Trigonal GaB2PAs2 from first principles

This crystal was modelled from GaAl2PAs2 (P3m1; itself made from AlAs by substitution) by replacing Al by B.

Method
Structure relaxed by PBEsol in the program Quantum ESPRESSO. Relaxed separately: optB88-vdW (VASP).

Computing times, on virtual CPUs of a shared Intel Xeon server
Method | k-points | One run
PBEsol (Quantum ESPRESSO) | 10×10×4 | 1.7 min on 2 CPUs
optB88-vdW (VASP) | 10×10×4 | not given
r2SCAN (GPAW) | 10×10×4 | not given
One run is the wall time to compute the 6-atom cell from scratch, at fixed geometry with those k-points, plus any analysis of its bands, orbitals and charges, which differs between methods.

The formation energy's elemental references include orthorhombic P. The density of states is a broadened average over interpolated bands, and can be 20% or more from the value at the Fermi level itself.

Structure
The crystal is trigonal (P3m1). Its primitive cell in POSCAR format:
GaB2PAs2
1.0
-1.7474 3.0266 0
-1.7474 -3.0266 0
0 0 8.8394
B P Ga As
2 1 1 2
Direct
0.6667 0.3333 0.3472
0.3333 0.6667 0.6577
0 0 0.7233
0 0 0.9864
0.6667 0.3333 0.1138
0.3333 0.6667 0.4217

Stability
At 0 K, PBEsol in the program VASP finds no imaginary vibration at the zone centre. In PBEsol it is unstable against its elements.

Properties
Property | Method and value
Formation energy (eV/atom) | PBEsol gives 0.032, optB88-vdW gives 0.032
Volume per atom (Å³) | PBEsol gives 15.58, optB88-vdW gives 16.16
Density of states at E_F (states/eV per atom) | PBEsol gives 0.14, optB88-vdW gives 0.08

It has no band gap in PBEsol.